Relaxed structures: HfTa2NbC4

In HfTa2NbC4, one Hf atom in 4 was replaced by W or Pb. All runs used one cell of 32 atoms, in which the atoms and the lattice relaxed.

HfTa2NbC4 (R3m), relaxed in r2SCAN:
{"group": "R3m", "cell": {"a": 3.186, "c": 31.266}, "sites": [["C", "3a", 0, 0, 0.2514], ["C", "3a", 0, 0, 0.5016], ["C", "3a", 0, 0, 0.7476], ["C", "3a", 0, 0, 0.9994], ["Hf", "3a", 0, 0, 0.1251], ["Nb", "3a", 0, 0, 0.8765], ["Ta", "3a", 0, 0, 0.3736], ["Ta", "3a", 0, 0, 0.6248]]}

HfTa2NbC4 (R3m), relaxed in PBEsol:
{"group": "R3m", "cell": {"a": 3.167, "c": 31.078}, "sites": [["C", "3a", 0, 0, 0.0006], ["C", "3a", 0, 0, 0.2523], ["C", "3a", 0, 0, 0.4983], ["C", "3a", 0, 0, 0.7488], ["Hf", "3a", 0, 0, 0.8749], ["Nb", "3a", 0, 0, 0.1236], ["Ta", "3a", 0, 0, 0.3752], ["Ta", "3a", 0, 0, 0.6264]]}

HfTa2NbC4 (R3m), relaxed in r2SCAN+rVV10:
{"group": "R3m", "cell": {"a": 3.18, "c": 31.208}, "sites": [["C", "3a", 0, 0, 0.0006], ["C", "3a", 0, 0, 0.2523], ["C", "3a", 0, 0, 0.4984], ["C", "3a", 0, 0, 0.7486], ["Hf", "3a", 0, 0, 0.8749], ["Nb", "3a", 0, 0, 0.1236], ["Ta", "3a", 0, 0, 0.3752], ["Ta", "3a", 0, 0, 0.6264]]}

HfTa2NbC4 (R3m), relaxed in HSE06:
{"group": "R3m", "cell": {"a": 3.175, "c": 31.171}, "sites": [["C", "3a", 0, 0, 0.0007], ["C", "3a", 0, 0, 0.2524], ["C", "3a", 0, 0, 0.498], ["C", "3a", 0, 0, 0.7489], ["Hf", "3a", 0, 0, 0.8748], ["Nb", "3a", 0, 0, 0.1234], ["Ta", "3a", 0, 0, 0.3753], ["Ta", "3a", 0, 0, 0.6265]]}

HfTa2NbC4 (R3m), relaxed in HSE03:
{"group": "R3m", "cell": {"a": 3.177, "c": 31.185}, "sites": [["C", "3a", 0, 0, 0.2512], ["C", "3a", 0, 0, 0.502], ["C", "3a", 0, 0, 0.7476], ["C", "3a", 0, 0, 0.9993], ["Hf", "3a", 0, 0, 0.1252], ["Nb", "3a", 0, 0, 0.8766], ["Ta", "3a", 0, 0, 0.3735], ["Ta", "3a", 0, 0, 0.6247]]}

W substituting for Hf in HfTa2NbC4 (R3m), 1 in 4, relaxed in r2SCAN:
{"group": "R3m", "cell": {"a": 6.35, "c": 31.124}, "sites": [["C", "3a", 0, 0, 0.2512], ["C", "3a", 0, 0, 0.5012], ["C", "3a", 0, 0, 0.7479], ["C", "3a", 0, 0, 0.9994], ["C", "9b", 0.0009, 0.5004, 0.9997], ["C", "9b", 0.0069, 0.5035, 0.7487], ["C", "9b", 0.1671, 0.3343, 0.5844], ["C", "9b", 0.1694, 0.3388, 0.8338], ["Hf", "9b", 0.0012, 0.5006, 0.1246], ["Nb", "3a", 0, 0, 0.8736], ["Nb", "9b", 0.001, 0.5005, 0.8759], ["Ta", "3a", 0, 0, 0.373], ["Ta", "3a", 0, 0, 0.6263], ["Ta", "9b", 0.0001, 0.5001, 0.6249], ["Ta", "9b", 0.1676, 0.3353, 0.7076], ["W", "3a", 0, 0, 0.1288]]}

W substituting for Hf in HfTa2NbC4 (R3m), 1 in 4, relaxed in PBEsol:
{"group": "R3m", "cell": {"a": 6.313, "c": 30.917}, "sites": [["C", "3a", 0, 0, 0.251], ["C", "3a", 0, 0, 0.5014], ["C", "3a", 0, 0, 0.748], ["C", "3a", 0, 0, 0.9995], ["C", "9b", 0.0009, 0.5005, 0.9997], ["C", "9b", 0.0066, 0.5033, 0.7489], ["C", "9b", 0.1671, 0.3342, 0.5842], ["C", "9b", 0.17, 0.34, 0.8339], ["Hf", "9b", 0.0006, 0.5003, 0.1249], ["Nb", "3a", 0, 0, 0.8747], ["Nb", "9b", 0.001, 0.5005, 0.8758], ["Ta", "3a", 0, 0, 0.3741], ["Ta", "3a", 0, 0, 0.6253], ["Ta", "9b", 0, 0.5, 0.6249], ["Ta", "9b", 0.1673, 0.3347, 0.7076], ["W", "3a", 0, 0, 0.1265]]}

W substituting for Hf in HfTa2NbC4 (R3m), 1 in 4, relaxed in r2SCAN+rVV10:
{"group": "R3m", "cell": {"a": 6.338, "c": 31.065}, "sites": [["C", "3a", 0, 0, 0.0005], ["C", "3a", 0, 0, 0.2521], ["C", "3a", 0, 0, 0.4988], ["C", "3a", 0, 0, 0.7488], ["C", "9b", 0.001, 0.5005, 0.7489], ["C", "9b", 0.0055, 0.5028, 0.4995], ["C", "9b", 0.1671, 0.3342, 0.3336], ["C", "9b", 0.1701, 0.3401, 0.5846], ["Hf", "9b", 0.1672, 0.3344, 0.2087], ["Nb", "3a", 0, 0, 0.1262], ["Nb", "9b", 0.1672, 0.3344, 0.4575], ["Ta", "3a", 0, 0, 0.3738], ["Ta", "3a", 0, 0, 0.6268], ["Ta", "9b", 0.0018, 0.5009, 0.6258], ["Ta", "9b", 0.1667, 0.3333, 0.7084], ["W", "3a", 0, 0, 0.8716]]}

W substituting for Hf in HfTa2NbC4 (R3m), 1 in 4, relaxed in HSE06:
{"group": "R3m", "cell": {"a": 6.327, "c": 31.017}, "sites": [["C", "3a", 0, 0, 0.2509], ["C", "3a", 0, 0, 0.5015], ["C", "3a", 0, 0, 0.7478], ["C", "3a", 0, 0, 0.9993], ["C", "9b", 0.0009, 0.5005, 0.9996], ["C", "9b", 0.0074, 0.5037, 0.7487], ["C", "9b", 0.1673, 0.3345, 0.5842], ["C", "9b", 0.1693, 0.3387, 0.8341], ["Hf", "9b", 0.0011, 0.5006, 0.1248], ["Nb", "3a", 0, 0, 0.8735], ["Nb", "9b", 0.0013, 0.5007, 0.8759], ["Ta", "3a", 0, 0, 0.3729], ["Ta", "3a", 0, 0, 0.6263], ["Ta", "9b", 0.1669, 0.3337, 0.9581], ["Ta", "9b", 0.1674, 0.3349, 0.7075], ["W", "3a", 0, 0, 0.1292]]}

W substituting for Hf in HfTa2NbC4 (R3m), 1 in 4, relaxed in HSE03:
{"group": "R3m", "cell": {"a": 6.33, "c": 31.026}, "sites": [["C", "3a", 0, 0, 0.2509], ["C", "3a", 0, 0, 0.5015], ["C", "3a", 0, 0, 0.7478], ["C", "3a", 0, 0, 0.9993], ["C", "9b", 0.0009, 0.5005, 0.9996], ["C", "9b", 0.0073, 0.5036, 0.7487], ["C", "9b", 0.1672, 0.3344, 0.5842], ["C", "9b", 0.1696, 0.3391, 0.8341], ["Hf", "9b", 0.001, 0.5005, 0.1248], ["Nb", "3a", 0, 0, 0.8737], ["Nb", "9b", 0.0012, 0.5006, 0.8759], ["Ta", "3a", 0, 0, 0.3731], ["Ta", "3a", 0, 0, 0.6261], ["Ta", "9b", 0.1668, 0.3335, 0.9581], ["Ta", "9b", 0.1675, 0.335, 0.7075], ["W", "3a", 0, 0, 0.1287]]}

Pb substituting for Hf in HfTa2NbC4 (R3m), 1 in 4, relaxed in r2SCAN:
{"group": "R3m", "cell": {"a": 6.388, "c": 31.679}, "sites": [["C", "3a", 0, 0, 0.001], ["C", "3a", 0, 0, 0.2524], ["C", "3a", 0, 0, 0.4986], ["C", "3a", 0, 0, 0.7484], ["C", "9b", 0.0001, 0.5, 0.0012], ["C", "9b", 0.0005, 0.5003, 0.7481], ["C", "9b", 0.0084, 0.5042, 0.255], ["C", "9b", 0.1718, 0.3436, 0.8293], ["Hf", "9b", 0.0002, 0.5001, 0.8749], ["Nb", "3a", 0, 0, 0.1212], ["Nb", "9b", 0.0041, 0.5021, 0.1224], ["Pb", "3a", 0, 0, 0.874], ["Ta", "3a", 0, 0, 0.3753], ["Ta", "3a", 0, 0, 0.6285], ["Ta", "9b", 0.1669, 0.3337, 0.7085], ["Ta", "9b", 0.1676, 0.3353, 0.9608]]}

Pb substituting for Hf in HfTa2NbC4 (R3m), 1 in 4, relaxed in PBEsol:
{"group": "R3m", "cell": {"a": 6.348, "c": 31.495}, "sites": [["C", "3a", 0, 0, 0.0011], ["C", "3a", 0, 0, 0.2524], ["C", "3a", 0, 0, 0.4984], ["C", "3a", 0, 0, 0.7486], ["C", "9b", 0.0001, 0.5001, 0.0013], ["C", "9b", 0.0003, 0.5002, 0.7482], ["C", "9b", 0.0083, 0.5041, 0.2548], ["C", "9b", 0.1718, 0.3436, 0.8292], ["Hf", "9b", 0.0001, 0.5001, 0.875], ["Nb", "3a", 0, 0, 0.1213], ["Nb", "9b", 0.0041, 0.502, 0.1224], ["Pb", "3a", 0, 0, 0.8741], ["Ta", "3a", 0, 0, 0.3752], ["Ta", "3a", 0, 0, 0.6285], ["Ta", "9b", 0.1668, 0.3337, 0.7085], ["Ta", "9b", 0.1678, 0.3355, 0.9608]]}

Pb substituting for Hf in HfTa2NbC4 (R3m), 1 in 4, relaxed in r2SCAN+rVV10:
{"group": "R3m", "cell": {"a": 6.375, "c": 31.614}, "sites": [["C", "3a", 0, 0, 0.2516], ["C", "3a", 0, 0, 0.5014], ["C", "3a", 0, 0, 0.7476], ["C", "3a", 0, 0, 0.999], ["C", "9b", 0.0101, 0.5051, 0.504], ["C", "9b", 0.1667, 0.3334, 0.3321], ["C", "9b", 0.1669, 0.3339, 0.5852], ["C", "9b", 0.1708, 0.3416, 0.0784], ["Hf", "9b", 0.1668, 0.3336, 0.4584], ["Nb", "3a", 0, 0, 0.8788], ["Nb", "9b", 0.1686, 0.3373, 0.2109], ["Pb", "3a", 0, 0, 0.1259], ["Ta", "3a", 0, 0, 0.3715], ["Ta", "3a", 0, 0, 0.6247], ["Ta", "9b", 0.0004, 0.5002, 0.6249], ["Ta", "9b", 0.0019, 0.501, 0.3725]]}

Pb substituting for Hf in HfTa2NbC4 (R3m), 1 in 4, relaxed in HSE06:
{"group": "R3m", "cell": {"a": 6.362, "c": 31.568}, "sites": [["C", "3a", 0, 0, 0.2514], ["C", "3a", 0, 0, 0.5019], ["C", "3a", 0, 0, 0.7474], ["C", "3a", 0, 0, 0.9989], ["C", "9b", 0.0001, 0.5001, 0.9987], ["C", "9b", 0.0087, 0.5044, 0.5042], ["C", "9b", 0.1671, 0.3341, 0.585], ["C", "9b", 0.1702, 0.3405, 0.0785], ["Hf", "9b", 0.1668, 0.3335, 0.4585], ["Nb", "3a", 0, 0, 0.8788], ["Nb", "9b", 0.1685, 0.337, 0.211], ["Pb", "3a", 0, 0, 0.126], ["Ta", "3a", 0, 0, 0.3715], ["Ta", "3a", 0, 0, 0.6246], ["Ta", "9b", 0.0004, 0.5002, 0.6247], ["Ta", "9b", 0.0017, 0.5008, 0.3725]]}

Pb substituting for Hf in HfTa2NbC4 (R3m), 1 in 4, relaxed in HSE03:
{"group": "R3m", "cell": {"a": 6.365, "c": 31.582}, "sites": [["C", "3a", 0, 0, 0.2514], ["C", "3a", 0, 0, 0.5019], ["C", "3a", 0, 0, 0.7474], ["C", "3a", 0, 0, 0.9989], ["C", "9b", 0.0001, 0.5001, 0.9987], ["C", "9b", 0.0089, 0.5044, 0.5042], ["C", "9b", 0.167, 0.3341, 0.585], ["C", "9b", 0.1703, 0.3406, 0.0785], ["Hf", "9b", 0.1668, 0.3335, 0.4585], ["Nb", "3a", 0, 0, 0.8788], ["Nb", "9b", 0.1685, 0.337, 0.211], ["Pb", "3a", 0, 0, 0.126], ["Ta", "3a", 0, 0, 0.3715], ["Ta", "3a", 0, 0, 0.6246], ["Ta", "9b", 0.0004, 0.5002, 0.6247], ["Ta", "9b", 0.0017, 0.5009, 0.3725]]}
